Relaxed structures: In2SeS

In In2SeS, every In atom was replaced by Al or Ga. Each began in the structure of In2SeS, and the atoms and the lattice relaxed within its symmetry.

Al2SeS (Cm), relaxed in rev-vdW-DF2 (Quantum ESPRESSO) (doubtful: two programs disagree under rev-vdW-DF2):
{"group": "Cm", "cell": {"a": 10.227, "b": 3.694, "c": 5.334, "beta": 107.21}, "sites": [["Al", "2a", 0.1166, 0, 0.9573], ["Al", "2a", 0.386, 0.5, 0.063], ["S", "2a", 0.3302, 0, 0.2838], ["Se", "2a", 0.1672, 0.5, 0.6959]]}

Ga2SeS (Cm), relaxed in rev-vdW-DF2 (Quantum ESPRESSO):
{"group": "Cm", "cell": {"a": 10.202, "b": 3.736, "c": 5.057, "beta": 107.31}, "sites": [["Ga", "2a", 0.1118, 0, 0.958], ["Ga", "2a", 0.3909, 0.5, 0.0609], ["S", "2a", 0.3329, 0, 0.2981], ["Se", "2a", 0.1645, 0.5, 0.683]]}
